Computed properties of Ga2SbBN4 (P-6m2)

Ga2SbBN4 was derived from Ga2AlBN4 (P-6m2; itself made from BN by substitution) by replacing Al by Sb.

How was it computed?
The geometry is from rev-vdW-DF2 (VASP, 520 eV cutoff) under symmetry constraints.

Computing times, on virtual CPUs of a shared server
Method | k-points | One run
rev-vdW-DF2 (VASP) | 14×14×3 | not given
r2SCAN (GPAW) | 14×14×3 | 5.9 min on 6 CPUs
One run is the wall time to compute the 8-atom cell from scratch, at fixed geometry with those k-points, plus any analysis of its bands, orbitals and charges, which differs between methods.

A machine-learned potential finds that this structure, once disturbed, distorts and gains at least 918 meV per atom. The density of states is a broadened average over interpolated bands, and can be 20% or more from the value at the Fermi level itself.

What does the calculation predict?
Property | rev-vdW-DF2
Formation energy (eV/atom) | 0.741
Volume per atom (Å³) | 14.77
Density of states at E_F (states/eV per atom) | 0.24

It has no band gap in rev-vdW-DF2, and the states at the Fermi level are mainly N p and Sb p.

What is known of its stability?
In rev-vdW-DF2 it is unstable against its elements.

Where are the atoms?
The crystal is hexagonal (P-6m2). Its primitive cell in POSCAR format:
Ga2SbBN4
1.0
3.272 0 0
-1.636 2.8337 0
0 0 12.7465
B N Sb Ga
1 4 1 2
Direct
0 0 0.5
0.6667 0.3333 0.7536
0.3333 0.6667 0
0.6667 0.3333 0.2464
0.3333 0.6667 0.5
0 0 0
0 0 0.7553
0 0 0.2447